Relaxed structures from a DFT study of Cu on Zr's site in ZrO2 (Pca21)

They can include metastable forms and reference structures, such as a clean host or a free molecule. Learned potentials proposed many of the starting structures, and made any amorphous part.

A periodic cell (CuO128Zr63, charge +4, atomic moments summing to 0.9 μB), relaxed in r2SCAN:
192
Lattice="0 10.1442 10.1948 0 10.1442 -10.1948 -10.5722 10.1442 0" pbc="T T T"
O -1.182 10.25 -8.885
O -3.868 15.033 -8.901
O -6.498 15.405 -8.914
O -9.198 20.198 -8.945
O -1.702 12.964 -8.434
O -7.236 18.127 -8.349
Zr -8.078 16.38 -7.658
Zr -0.156 8.878 -7.571
Zr -2.774 11.354 -7.641
Zr -5.451 14.037 -7.637
O -1.419 10.324 -6.374
O -4.067 15.039 -6.358
O -6.708 15.4 -6.364
O -9.313 20.111 -6.396
O -8.762 22.573 -6.077
O -3.36 12.343 -5.86
O -0.75 13.017 -5.867
O -0.707 7.961 -5.781
O -5.994 13.02 -5.83
O -8.646 17.411 -5.836
O -3.358 17.421 -5.821
O -5.99 18.089 -5.815
Zr -2.503 8.954 -5.089
Zr -5.118 11.323 -5.112
Zr -7.755 14.015 -5.12
Zr -2.505 14.015 -5.071
Zr -10.394 16.396 -5.121
Zr -5.127 16.394 -5.083
Zr -7.756 19.07 -5.078
Zr -10.417 21.465 -5.114
O -1.209 5.294 -3.827
O -3.874 9.954 -3.816
O -6.521 10.341 -3.826
O -1.219 10.331 -3.829
O -9.137 15.039 -3.846
O -3.87 15.015 -3.81
O -6.507 15.382 -3.811
O -1.216 15.379 -3.821
O -9.143 20.11 -3.844
O -3.837 20.1 -3.8
O -6.48 20.459 -3.817
O -9.125 25.177 -3.803
O -9.816 22.507 -3.366
O -1.946 7.952 -3.258
O -4.573 12.335 -3.29
O -7.233 13.007 -3.267
O -1.927 13.006 -3.283
O -9.843 17.4 -3.272
O -4.565 17.397 -3.26
O -7.204 18.097 -3.261
O -1.914 18.073 -3.277
O -7.184 23.128 -3.328
Zr -0.084 3.948 -2.691
Zr -5.441 8.955 -2.564
Zr -0.167 8.954 -2.566
Zr -8.075 11.276 -2.633
Zr -5.451 14.018 -2.552
Zr -0.145 14.016 -2.553
Zr -8.076 16.415 -2.554
Zr -2.8 16.366 -2.562
Zr -8.073 21.452 -2.553
Zr -2.788 6.245 -2.522
Zr -2.804 11.319 -2.543
Zr -5.418 19.107 -2.54
O -1.393 5.087 -1.255
O -4.077 9.945 -1.265
O -1.425 10.308 -1.272
O -6.737 10.352 -1.269
O -9.315 14.995 -1.273
O -4.06 15.001 -1.267
O -1.408 15.402 -1.271
O -6.658 15.456 -1.266
O -9.347 20.078 -1.282
O -4.027 20.107 -1.254
O -6.688 20.473 -1.27
O -9.339 25.153 -1.271
O -0.449 2.839 -0.761
O -8.635 22.473 -0.756
O -3.33 7.225 -0.696
O -0.721 7.897 -0.75
O -5.984 7.957 -0.729
O -3.398 12.341 -0.73
O -6.136 12.993 -0.743
O -0.721 13 -0.75
O -8.617 17.367 -0.69
O -3.33 17.372 -0.732
O -5.964 18.113 -0.705
O -0.673 18.116 -0.683
O -3.236 22.485 -0.72
O -5.964 23.153 -0.738
O -8.608 27.52 -0.694
O -8.774 12.408 -0.649
Zr -5.13 6.24 -0.02
Zr -7.71 8.913 -0.003
Zr -2.482 8.959 -0.002
Cu -10.53 10.276 -0.008
Zr -5.125 11.325 -0.008
O -10.043 12.41 -0.021
Zr -2.474 14.028 -0.002
Zr -7.688 14.192 0.041
Zr -10.404 16.396 -0.003
Zr -5.093 16.406 -0.006
Zr -2.531 19.04 0.044
Zr -7.746 19.1 -0.002
Zr -10.401 21.459 -0.01
Zr -5.096 21.472 0.003
Zr -7.759 24.153 -0.004
Zr -10.393 26.509 -0.004
Zr -2.548 3.912 0.082
O -1.272 5.31 1.296
O -3.854 9.96 1.279
O -6.478 10.3 1.286
O -1.206 10.325 1.272
O -9.217 14.939 1.328
O -3.875 15.014 1.286
O -6.524 15.41 1.295
O -1.214 15.39 1.278
O -9.131 20.09 1.273
O -3.824 20.126 1.301
O -6.466 20.476 1.274
O -9.137 25.159 1.274
O -4.59 7.257 1.813
O -1.941 7.985 1.846
O -4.612 12.327 1.824
O -7.319 12.987 1.777
O -1.935 13.018 1.823
O -9.877 17.376 1.829
O -4.555 17.42 1.798
O -7.221 18.102 1.848
O -9.848 22.474 1.813
O -4.471 22.546 1.776
O -7.185 23.153 1.814
O -9.851 27.54 1.825
O -1.938 18.072 1.862
Zr -0.152 8.968 2.547
Zr -2.8 11.328 2.54
Zr -0.154 14.019 2.541
Zr -8.082 21.464 2.537
Zr -2.837 6.314 2.555
Zr -5.412 8.941 2.561
Zr -7.942 11.251 2.603
Zr -5.457 14.013 2.572
Zr -8.11 16.429 2.586
Zr -2.814 16.368 2.557
Zr -5.43 19.102 2.551
Zr -0.25 4.072 2.66
O -1.432 5.28 3.835
O -4.06 9.963 3.841
O -1.418 10.345 3.826
O -4.091 15.011 3.84
O -6.739 15.374 3.837
O -1.425 15.395 3.83
O -9.344 20.103 3.823
O -4.053 20.109 3.826
O -6.694 20.473 3.821
O -9.343 25.169 3.815
O -6.682 10.314 3.85
O -9.382 15.088 3.881
O -6.052 12.962 4.329
O -0.7 7.973 4.394
O -3.353 12.347 4.373
O -0.695 13.04 4.397
O -8.637 17.424 4.381
O -3.352 17.392 4.381
O -5.985 18.089 4.374
O -8.632 22.465 4.368
Zr -2.478 8.974 5.093
Zr -5.091 11.328 5.125
Zr -7.79 14.025 5.094
Zr -2.477 14.031 5.104
Zr -5.121 16.397 5.114
Zr -7.746 19.103 5.076
Zr -10.409 21.473 5.077
Zr -10.41 16.441 5.153
O -1.215 10.338 6.392
O -3.839 15.024 6.396
O -6.496 15.383 6.376
O -9.154 20.074 6.367
O -4.512 12.335 6.929
O -4.564 17.39 6.948
O -7.209 18.097 6.921
O -9.819 22.477 6.913
O -1.861 13.029 6.953
O -9.845 17.387 6.955
Zr -0.181 8.925 7.591
Zr -2.773 11.341 7.649
Zr -5.437 14.025 7.64
Zr -8.06 16.386 7.654
O -4.066 15.013 8.945
O -6.695 15.382 8.925
O -9.306 20.04 8.895
O -1.378 10.271 8.973

A periodic cell (CuO64Zr31, charge -1, atomic moments summing to 1.9 μB), relaxed in r2SCAN:
96
Lattice="10.5722 0 0 5.2861 -10.1442 0 5.2861 0 -10.1948" pbc="T T T"
Cu 10.924 -8.847 -9.993
O 19.977 -9.9 -9.019
O 14.645 -9.955 -8.942
O 12.004 -5.251 -8.913
O 17.297 -5.263 -8.921
O 9.363 -4.859 -8.912
O 14.647 -4.87 -8.918
O 12.009 -0.178 -8.944
O 6.721 -0.131 -8.935
O 16.578 -7.949 -8.388
O 13.937 -7.253 -8.382
O 6.009 -2.857 -8.403
O 11.297 -2.87 -8.399
O 8.626 -2.169 -8.385
O 13.933 -2.152 -8.363
O 11.291 -7.942 -8.264
O 8.638 -7.223 -8.334
Zr 18.371 -8.961 -7.7
Zr 13.081 -8.947 -7.653
Zr 15.711 -6.25 -7.66
Zr 7.766 -3.88 -7.66
Zr 13.065 -3.869 -7.651
Zr 10.418 -1.18 -7.683
Zr 5.133 -1.134 -7.72
Zr 10.408 -6.216 -7.633
O 14.456 -9.959 -6.4
O 9.17 -9.943 -6.416
O 6.497 -5.255 -6.37
O 11.793 -5.24 -6.363
O 9.136 -4.883 -6.361
O 14.434 -4.88 -6.366
O 6.523 -0.193 -6.395
O 11.814 -0.194 -6.402
O 7.241 -7.961 -5.851
O 9.877 -2.196 -5.87
O 12.528 -7.959 -5.813
O 15.16 -7.27 -5.846
O 9.878 -7.245 -5.795
O 7.223 -2.888 -5.834
O 12.514 -2.878 -5.829
O 4.59 -2.18 -5.844
Zr 10.745 -8.962 -5.121
Zr 16.038 -8.974 -5.138
Zr 8.084 -6.269 -5.091
Zr 13.399 -6.254 -5.092
Zr 5.445 -3.88 -5.096
Zr 10.735 -3.87 -5.081
Zr 8.108 -1.191 -5.125
Zr 13.398 -1.177 -5.13
O 14.657 -9.959 -3.875
O 9.353 -9.96 -3.849
O 6.728 -5.255 -3.816
O 12.014 -5.265 -3.823
O 9.374 -4.91 -3.822
O 14.664 -4.911 -3.805
O 6.717 -0.203 -3.842
O 12 -0.196 -3.84
O 8.661 -2.235 -3.352
O 5.998 -7.955 -3.326
O 11.264 -7.967 -3.288
O 13.928 -7.273 -3.271
O 5.997 -2.88 -3.281
O 11.285 -2.892 -3.267
O 3.353 -2.208 -3.305
O 8.614 -7.271 -3.247
Zr 13.056 -8.985 -2.567
Zr 10.41 -6.274 -2.56
Zr 7.779 -3.887 -2.566
Zr 13.059 -3.902 -2.554
Zr 5.113 -1.183 -2.574
Zr 7.714 -8.979 -2.529
Zr 5.135 -6.322 -2.5
Zr 10.405 -1.152 -2.527
O 14.283 -10.129 -1.416
O 9.122 -9.964 -1.291
O 6.506 -5.256 -1.269
O 11.792 -5.281 -1.28
O 3.863 -4.926 -1.26
O 9.143 -4.896 -1.277
O 1.207 -0.194 -1.275
O 6.43 -0.179 -1.285
O 7.214 -2.874 -0.753
O 4.554 -2.205 -0.752
O 7.203 -7.954 -0.695
O 12.501 -7.971 -0.735
O 4.607 -7.325 -0.681
O 9.847 -7.268 -0.732
O 1.944 -2.896 -0.74
O 9.863 -2.235 -0.737
Zr 10.722 -8.962 -0.024
Zr 13.422 -6.315 0.001
Zr 8.083 -6.248 -0.007
Zr 5.449 -3.882 -0.022
Zr 10.747 -3.905 -0.022
Zr 2.771 -1.167 -0.038
Zr 8.1 -1.171 -0.034

A periodic cell (CuO128Zr63, charge -2, atomic moments summing to 1 μB), relaxed in r2SCAN:
192
Lattice="0 10.1442 10.1948 0 10.1442 -10.1948 -10.5722 10.1442 0" pbc="T T T"
O -1.234 10.406 -8.998
O -3.873 15.026 -8.919
O -6.508 15.41 -8.918
O -9.162 20.157 -8.948
O -1.956 13.075 -8.307
O -7.233 18.114 -8.342
Zr -0.156 9.047 -7.739
Zr -2.784 11.323 -7.696
Zr -5.449 14.035 -7.654
Zr -8.099 16.415 -7.641
O -1.399 10.353 -6.406
O -4.074 15.028 -6.369
O -6.72 15.395 -6.366
O -9.332 20.071 -6.379
O -0.7 7.965 -5.834
O -3.334 12.323 -5.81
O -5.986 13.024 -5.815
O -8.627 17.388 -5.795
O -3.361 17.409 -5.838
O -5.994 18.097 -5.822
O -0.693 13.075 -5.713
O -8.56 22.421 -5.675
Zr -2.451 8.967 -5.13
Zr -5.113 11.323 -5.11
Zr -7.773 14.026 -5.084
Zr -2.49 14.027 -5.087
Zr -10.422 16.41 -5.091
Zr -5.124 16.398 -5.103
Zr -7.769 19.105 -5.114
Zr -10.384 21.483 -5.131
O -1.207 5.239 -3.804
O -3.851 9.95 -3.835
O -6.498 10.319 -3.828
O -1.213 10.341 -3.847
O -9.135 15.03 -3.81
O -3.861 15.033 -3.815
O -6.498 15.401 -3.817
O -1.211 15.396 -3.806
O -9.155 20.09 -3.827
O -3.863 20.089 -3.83
O -6.51 20.478 -3.825
O -9.14 25.173 -3.799
O -1.929 7.951 -3.291
O -4.58 12.325 -3.274
O -7.226 13.02 -3.255
O -9.87 17.405 -3.264
O -4.586 17.406 -3.277
O -7.233 18.096 -3.274
O -1.924 18.058 -3.334
O -1.958 13.039 -3.234
O -9.887 22.456 -3.236
O -7.228 23.188 -3.235
Zr -2.791 6.246 -2.554
Zr -5.443 8.96 -2.561
Zr -0.164 8.966 -2.57
Zr -2.805 11.321 -2.566
Zr -5.462 14.021 -2.552
Zr -8.094 16.391 -2.553
Zr -2.801 16.407 -2.551
Zr -5.461 19.103 -2.56
Zr -8.101 21.475 -2.567
Zr -0.167 3.823 -2.494
Zr -8.139 11.299 -2.511
Zr -0.166 14.028 -2.548
O -1.547 20.327 -1.398
O -1.428 5.25 -1.26
O -4.052 9.948 -1.282
O -1.423 10.33 -1.29
O -6.661 10.358 -1.274
O -9.358 15.033 -1.264
O -4.08 15.018 -1.265
O -6.722 15.393 -1.271
O -1.434 15.394 -1.264
O -9.363 20.097 -1.281
O -4.134 20.112 -1.276
O -6.741 20.472 -1.276
O -9.359 25.155 -1.26
O -0.72 2.861 -0.692
O -3.348 7.261 -0.731
O -0.711 7.95 -0.734
O -5.994 7.955 -0.739
O -8.679 12.315 -0.7
O -3.351 12.329 -0.726
O -6.001 13.026 -0.714
O -0.711 13.027 -0.71
O -8.645 17.404 -0.725
O -3.362 17.409 -0.739
O -6.008 18.089 -0.729
O -0.703 18.069 -0.722
O -8.634 22.472 -0.716
O -3.368 22.462 -0.719
O -5.998 23.177 -0.721
O -8.599 27.489 -0.672
Zr -2.445 3.844 0.008
Zr -5.124 6.252 -0.013
Zr -7.791 8.995 -0.026
Zr -2.479 8.958 -0.017
Zr -5.12 11.32 -0.014
Zr -7.789 14.001 -0.005
Zr -2.486 14.033 -0.005
Zr -10.419 16.388 -0.005
Zr -5.125 16.395 -0.01
Zr -7.775 19.097 -0.011
Zr -2.476 19.133 -0.024
Zr -10.408 21.472 -0.017
Zr -5.144 21.474 -0.008
Zr -7.77 24.183 -0.006
Zr -10.4 26.549 0.008
Cu -10.332 11.503 0.172
O -1.229 5.285 1.281
O -3.86 9.959 1.266
O -6.501 10.33 1.269
O -1.22 10.332 1.256
O -9.157 15.013 1.288
O -3.854 15.038 1.279
O -6.504 15.408 1.28
O -1.217 15.41 1.288
O -9.152 20.099 1.261
O -3.88 20.096 1.263
O -6.514 20.47 1.273
O -9.144 25.166 1.297
O -4.58 7.266 1.81
O -1.941 7.957 1.815
O -4.579 12.339 1.824
O -7.218 13.032 1.83
O -1.938 13.029 1.823
O -9.86 17.403 1.818
O -4.574 17.406 1.823
O -7.223 18.094 1.826
O -1.926 18.132 1.829
O -9.868 22.476 1.818
O -4.581 22.475 1.827
O -7.216 23.167 1.816
O -9.864 27.572 1.829
O -9.85 12.345 2.189
Zr -2.811 6.245 2.534
Zr -5.455 8.961 2.537
Zr -0.165 8.957 2.524
Zr -8.101 11.333 2.548
Zr -2.809 11.329 2.536
Zr -5.448 14.04 2.544
Zr -0.16 14.036 2.548
Zr -8.093 16.391 2.547
Zr -2.792 16.421 2.542
Zr -5.443 19.107 2.535
Zr -8.092 21.471 2.529
Zr -0.173 3.904 2.593
O -1.439 5.276 3.847
O -4.067 9.961 3.814
O -6.697 10.331 3.823
O -1.422 10.326 3.796
O -4.064 15.037 3.824
O -6.705 15.411 3.828
O -1.43 15.409 3.833
O -9.349 20.099 3.793
O -4.048 20.098 3.808
O -6.702 20.48 3.816
O -9.371 25.178 3.838
O -9.344 15.035 3.857
O -0.698 7.953 4.347
O -8.633 22.487 4.342
O -3.346 12.332 4.368
O -5.977 13.041 4.379
O -0.712 13.024 4.359
O -8.632 17.411 4.374
O -3.345 17.412 4.37
O -5.98 18.102 4.368
Zr -2.472 8.954 5.082
Zr -5.124 11.327 5.085
Zr -7.757 14.037 5.116
Zr -2.471 14.031 5.097
Zr -10.41 16.415 5.123
Zr -5.117 16.402 5.093
Zr -7.761 19.113 5.087
Zr -10.406 21.462 5.065
O -1.212 10.336 6.326
O -9.15 20.125 6.318
O -3.85 15.03 6.372
O -6.491 15.402 6.376
O -4.599 12.332 6.911
O -1.944 13.017 6.918
O -9.858 17.407 6.938
O -4.57 17.4 6.922
O -7.213 18.092 6.908
O -9.859 22.477 6.883
Zr -2.804 11.308 7.642
Zr -5.438 14.032 7.645
Zr -0.155 9.004 7.676
Zr -8.093 16.411 7.661
O -9.21 19.934 8.822
O -4.062 15.028 8.918
O -6.704 15.397 8.923

A periodic cell (CuO64Zr31, charge -2, atomic moments summing to 1 μB), relaxed in r2SCAN:
96
Lattice="10.5722 0 0 5.2861 -10.1442 0 5.2861 0 -10.1948" pbc="T T T"
Cu 10.215 -8.749 -9.989
O 14.616 -9.953 -8.938
O 19.882 -9.996 -8.878
O 11.975 -5.26 -8.925
O 17.262 -5.279 -8.921
O 9.342 -4.888 -8.924
O 14.627 -4.879 -8.911
O 11.97 -0.192 -8.937
O 6.745 -0.319 -8.834
O 11.21 -7.98 -8.378
O 16.535 -7.97 -8.357
O 8.602 -7.253 -8.368
O 13.892 -7.273 -8.386
O 11.276 -2.88 -8.37
O 8.654 -2.23 -8.364
O 13.915 -2.202 -8.37
O 5.962 -2.925 -8.343
Zr 12.968 -8.979 -7.711
Zr 18.321 -8.971 -7.663
Zr 10.405 -6.272 -7.668
Zr 15.667 -6.26 -7.664
Zr 7.749 -3.896 -7.661
Zr 13.042 -3.891 -7.663
Zr 5.14 -1.172 -7.673
Zr 10.373 -1.181 -7.676
O 14.396 -9.954 -6.39
O 9.127 -9.946 -6.358
O 6.475 -5.26 -6.369
O 11.765 -5.248 -6.375
O 9.126 -4.878 -6.366
O 14.408 -4.883 -6.369
O 11.77 -0.188 -6.401
O 6.467 -0.172 -6.333
O 7.206 -7.95 -5.846
O 12.478 -7.935 -5.849
O 15.128 -7.252 -5.833
O 9.852 -7.249 -5.827
O 7.217 -2.869 -5.825
O 12.502 -2.878 -5.817
O 4.572 -2.188 -5.817
O 9.862 -2.172 -5.819
Zr 16.005 -8.96 -5.135
Zr 10.713 -8.944 -5.09
Zr 8.078 -6.26 -5.101
Zr 13.362 -6.259 -5.107
Zr 5.438 -3.884 -5.1
Zr 10.727 -3.871 -5.1
Zr 8.084 -1.172 -5.095
Zr 13.371 -1.173 -5.105
O 11.967 -0.158 -3.879
O 9.353 -9.967 -3.823
O 14.639 -9.931 -3.821
O 6.729 -5.232 -3.822
O 11.993 -5.241 -3.827
O 9.355 -4.867 -3.824
O 14.644 -4.883 -3.82
O 6.716 -0.167 -3.812
O 5.991 -7.922 -3.341
O 11.289 -7.943 -3.27
O 8.662 -7.267 -3.313
O 13.909 -7.25 -3.283
O 5.99 -2.86 -3.283
O 11.268 -2.856 -3.261
O 3.343 -2.179 -3.274
O 8.63 -2.167 -3.272
Zr 10.395 -6.254 -2.558
Zr 7.715 -8.957 -2.515
Zr 13.074 -8.957 -2.541
Zr 5.13 -6.27 -2.528
Zr 7.768 -3.861 -2.549
Zr 13.038 -3.865 -2.547
Zr 5.121 -1.16 -2.55
Zr 10.439 -1.121 -2.505
O 1.379 -0.336 -1.371
O 9.202 -9.9 -1.278
O 14.436 -9.928 -1.254
O 11.79 -5.264 -1.286
O 6.49 -5.202 -1.285
O 9.135 -4.88 -1.281
O 3.851 -4.825 -1.282
O 6.518 -0.184 -1.279
O 7.279 -7.881 -0.851
O 12.522 -7.958 -0.709
O 9.906 -7.22 -0.71
O 4.573 -7.148 -0.742
O 1.943 -2.932 -0.669
O 7.214 -2.861 -0.718
O 4.571 -2.161 -0.731
O 9.866 -2.193 -0.721
Zr 10.729 -8.951 -0.02
Zr 8.052 -6.285 -0.024
Zr 13.387 -6.232 -0.029
Zr 5.427 -3.866 -0.012
Zr 10.727 -3.898 -0.002
Zr 8.111 -1.164 -0.004
Zr 2.761 -1.137 -0.029

A periodic cell (CuO64Zr31, charge +4, net moment 1 μB), relaxed in HSE06:
96
Lattice="10.5722 0 0 5.2861 -10.1442 0 5.2861 0 -10.1948" pbc="T T T"
Cu 10.612 -10.042 -10.183
Zr 16.047 -8.95 -10.173
Zr 10.728 -3.929 -10.187
Zr 16.034 -3.85 -10.183
Zr 8.158 -1.221 -10.172
Zr 18.542 -6.218 -10.071
Zr 13.489 -6.097 -10.119
Zr 13.314 -1.252 -10.127
O 19.966 -10.051 -8.884
O 14.711 -9.982 -8.891
O 11.92 -5.345 -8.852
O 17.259 -5.227 -8.862
O 14.631 -4.89 -8.873
O 9.278 -4.819 -8.876
O 6.66 -0.077 -8.94
O 12.036 -0.142 -8.88
O 16.644 -7.856 -8.44
O 8.841 -7.314 -8.428
O 13.868 -7.323 -8.41
O 11.271 -2.892 -8.402
O 5.994 -2.84 -8.37
O 13.899 -2.229 -8.327
O 8.62 -2.122 -8.317
Zr 13.202 -9.039 -7.576
Zr 18.353 -8.921 -7.619
Zr 15.672 -6.263 -7.568
Zr 13.008 -3.883 -7.572
Zr 7.715 -3.809 -7.616
Zr 10.46 -1.217 -7.594
Zr 10.287 -6.057 -7.507
Zr 5.104 -1.23 -7.547
O 9.139 -9.953 -6.358
O 6.524 -0.155 -6.374
O 14.447 -9.974 -6.326
O 6.448 -5.226 -6.341
O 11.724 -5.188 -6.28
O 9.096 -4.876 -6.337
O 14.362 -4.93 -6.33
O 11.785 -0.142 -6.342
O 12.387 -7.855 -6.058
O 7.173 -7.902 -5.876
O 9.804 -7.273 -5.86
O 15.079 -7.319 -5.843
O 7.179 -2.844 -5.817
O 12.468 -2.832 -5.829
O 4.544 -2.194 -5.793
O 9.852 -2.193 -5.792
Zr 16.029 -8.953 -5.056
Zr 10.741 -8.945 -5.103
Zr 13.326 -6.271 -5.066
Zr 5.436 -3.865 -5.075
Zr 8.083 -1.199 -5.057
Zr 13.366 -1.185 -5.08
Zr 8.078 -6.286 -5.047
Zr 10.736 -3.839 -4.991
O 9.352 -9.951 -3.81
O 14.641 -9.967 -3.78
O 6.717 -5.231 -3.813
O 12.037 -5.238 -3.756
O 9.366 -4.926 -3.787
O 14.646 -4.87 -3.81
O 6.709 -0.16 -3.814
O 12.001 -0.185 -3.8
O 11.37 -7.898 -3.359
O 6.081 -7.919 -3.304
O 8.669 -7.313 -3.277
O 14.009 -7.299 -3.28
O 6.021 -2.867 -3.262
O 3.361 -2.199 -3.258
O 8.667 -2.224 -3.282
O 11.322 -2.885 -3.22
Zr 5.194 -6.194 -2.682
Zr 7.808 -9.023 -2.607
Zr 10.393 -1.213 -2.571
Zr 13.06 -8.952 -2.535
Zr 10.429 -6.259 -2.531
Zr 7.775 -3.882 -2.528
Zr 13.086 -3.897 -2.487
Zr 5.122 -1.192 -2.542
O 6.53 -5.286 -1.259
O 1.261 -0.246 -1.271
O 9.13 -9.958 -1.246
O 14.475 -10.024 -1.194
O 11.769 -5.26 -1.217
O 3.878 -5.095 -1.233
O 9.19 -4.841 -1.246
O 6.505 -0.174 -1.247
O 12.557 -7.912 -0.755
O 9.762 -7.301 -0.752
O 4.898 -7.335 -0.738
O 1.972 -2.917 -0.663
O 7.207 -2.924 -0.703
O 4.562 -2.252 -0.744
O 9.867 -2.185 -0.705
O 7.068 -7.837 -0.637
O 5.859 -7.802 -0.02

A periodic cell (CuO64Zr31, charge +3), relaxed in HSE06:
96
Lattice="10.5722 0 0 5.2861 -10.1442 0 5.2861 0 -10.1948" pbc="T T T"
Cu 10.612 -9.954 -10.176
Zr 16.04 -8.943 -10.175
Zr 10.73 -3.897 -10.185
Zr 16.035 -3.88 -10.183
Zr 8.147 -1.214 -10.17
Zr 18.631 -6.232 -10.112
Zr 13.427 -6.133 -10.135
Zr 13.324 -1.245 -10.126
O 14.703 -9.979 -8.885
O 19.963 -10.033 -8.871
O 17.3 -5.248 -8.88
O 14.641 -4.909 -8.876
O 9.313 -4.822 -8.878
O 6.661 -0.069 -8.931
O 12.037 -0.146 -8.877
O 11.944 -5.291 -8.841
O 16.616 -7.882 -8.416
O 8.827 -7.307 -8.412
O 13.837 -7.325 -8.417
O 5.998 -2.856 -8.369
O 11.285 -2.867 -8.393
O 13.915 -2.222 -8.33
O 8.619 -2.135 -8.324
Zr 13.197 -9.036 -7.572
Zr 18.349 -8.921 -7.622
Zr 15.679 -6.263 -7.588
Zr 13.023 -3.878 -7.576
Zr 7.724 -3.83 -7.622
Zr 5.113 -1.229 -7.554
Zr 10.452 -1.21 -7.597
Zr 10.302 -6.071 -7.52
O 9.139 -9.956 -6.354
O 6.519 -0.158 -6.365
O 14.44 -9.979 -6.319
O 6.447 -5.231 -6.343
O 11.734 -5.189 -6.287
O 9.106 -4.889 -6.345
O 14.372 -4.925 -6.329
O 11.786 -0.15 -6.337
O 12.385 -7.855 -6.05
O 7.185 -7.906 -5.88
O 9.817 -7.278 -5.856
O 15.073 -7.325 -5.865
O 7.187 -2.853 -5.82
O 12.478 -2.833 -5.819
O 4.553 -2.199 -5.797
O 9.854 -2.197 -5.795
Zr 10.742 -8.947 -5.083
Zr 16.031 -8.948 -5.066
Zr 13.341 -6.269 -5.064
Zr 5.438 -3.874 -5.061
Zr 8.082 -1.206 -5.051
Zr 13.376 -1.18 -5.069
Zr 8.079 -6.289 -5.044
Zr 10.737 -3.843 -4.999
O 9.359 -9.951 -3.801
O 14.656 -9.965 -3.771
O 6.726 -5.231 -3.799
O 12.036 -5.235 -3.767
O 9.371 -4.922 -3.787
O 14.657 -4.887 -3.802
O 6.73 -0.15 -3.804
O 12.007 -0.179 -3.789
O 6.082 -7.902 -3.352
O 11.367 -7.9 -3.342
O 8.671 -7.309 -3.28
O 13.992 -7.294 -3.29
O 6.024 -2.854 -3.266
O 3.369 -2.196 -3.258
O 8.667 -2.219 -3.279
O 11.316 -2.878 -3.233
Zr 7.772 -8.995 -2.573
Zr 5.19 -6.22 -2.618
Zr 10.396 -1.217 -2.55
Zr 13.08 -8.944 -2.515
Zr 10.426 -6.263 -2.522
Zr 7.776 -3.882 -2.522
Zr 13.087 -3.893 -2.496
Zr 5.129 -1.176 -2.535
O 1.245 -0.23 -1.263
O 9.123 -9.956 -1.243
O 14.468 -10.036 -1.182
O 11.779 -5.259 -1.231
O 6.521 -5.236 -1.25
O 3.864 -4.985 -1.239
O 9.17 -4.862 -1.243
O 6.503 -0.16 -1.246
O 4.79 -7.307 -0.8
O 12.545 -7.907 -0.742
O 7.086 -7.809 -0.738
O 9.778 -7.3 -0.746
O 1.956 -2.897 -0.677
O 7.206 -2.896 -0.711
O 4.567 -2.216 -0.73
O 9.864 -2.212 -0.705
O 5.861 -7.781 -0.018

A periodic cell (CuO64Zr31, charge +2, net moment 1 μB), relaxed in HSE06:
96
Lattice="10.5722 0 0 5.2861 -10.1442 0 5.2861 0 -10.1948" pbc="T T T"
Zr 15.99 -8.931 -10.185
Zr 10.701 -3.905 -10.169
Zr 15.995 -3.824 -10.183
Zr 18.485 -6.226 -10.078
Zr 13.416 -6.1 -10.144
Cu 11.223 -9.142 -9.884
O 19.865 -10.127 -8.863
O 14.657 -9.96 -8.92
O 11.977 -5.252 -8.881
O 17.253 -5.197 -8.863
O 9.329 -4.906 -8.885
O 14.615 -4.833 -8.884
O 6.737 -0.218 -8.853
O 11.983 -0.128 -8.909
O 16.609 -7.841 -8.466
O 8.715 -7.35 -8.504
O 11.305 -8.062 -8.37
O 13.93 -7.262 -8.439
O 5.997 -2.856 -8.369
O 11.295 -2.848 -8.419
O 8.651 -2.196 -8.412
O 13.916 -2.103 -8.345
Zr 13.109 -8.911 -7.568
Zr 18.319 -8.947 -7.634
Zr 10.385 -6.278 -7.637
Zr 15.666 -6.237 -7.606
Zr 12.996 -3.854 -7.583
Zr 7.771 -3.849 -7.595
Zr 10.408 -1.181 -7.635
Zr 5.158 -1.236 -7.537
O 14.419 -9.99 -6.361
O 9.101 -4.937 -6.361
O 9.114 -9.97 -6.346
O 6.458 -5.231 -6.341
O 11.738 -5.218 -6.345
O 14.378 -4.9 -6.335
O 11.763 -0.171 -6.347
O 6.5 -0.148 -6.334
O 12.474 -7.895 -5.854
O 17.75 -7.911 -5.919
O 9.823 -7.304 -5.903
O 15.086 -7.31 -5.896
O 7.174 -2.836 -5.851
O 9.823 -2.241 -5.877
O 12.461 -2.847 -5.838
O 4.536 -2.214 -5.814
Zr 16.006 -8.953 -5.101
Zr 10.719 -8.946 -5.087
Zr 8.082 -6.283 -5.094
Zr 5.438 -3.878 -5.079
Zr 8.096 -1.183 -5.069
Zr 13.358 -1.19 -5.079
Zr 13.364 -6.249 -5.048
Zr 10.711 -3.864 -5.038
O 9.355 -9.982 -3.818
O 14.664 -9.973 -3.833
O 6.724 -5.24 -3.805
O 12.028 -5.237 -3.779
O 9.361 -4.922 -3.803
O 14.677 -4.896 -3.791
O 6.713 -0.179 -3.806
O 12.006 -0.192 -3.766
O 6.078 -7.897 -3.432
O 8.686 -7.329 -3.363
O 11.305 -7.903 -3.33
O 14.025 -7.304 -3.27
O 6.021 -2.852 -3.31
O 3.353 -2.23 -3.294
O 8.68 -2.22 -3.317
O 11.297 -2.866 -3.247
Zr 7.78 -8.989 -2.619
Zr 13.044 -8.962 -2.56
Zr 5.211 -6.241 -2.631
Zr 5.111 -1.196 -2.558
Zr 10.394 -6.264 -2.543
Zr 7.759 -3.85 -2.541
Zr 13.041 -3.891 -2.507
Zr 10.372 -1.141 -2.474
O 14.251 -10.088 -1.357
O 9.079 -9.977 -1.274
O 6.463 -5.181 -1.265
O 9.125 -4.85 -1.25
O 6.389 -0.146 -1.252
O 3.837 -5.198 -1.228
O 11.71 -5.232 -1.225
O 1.19 -0.08 -1.147
O 7.085 -7.655 -0.991
O 12.536 -7.903 -0.778
O 5.67 -7.69 -0.773
O 9.731 -7.298 -0.786
O 7.172 -2.854 -0.757
O 4.509 -2.288 -0.8
O 1.915 -2.879 -0.73
O 9.823 -2.197 -0.731
Zr 8.015 -1.17 -0.051
Zr 2.833 -1.211 -0.009
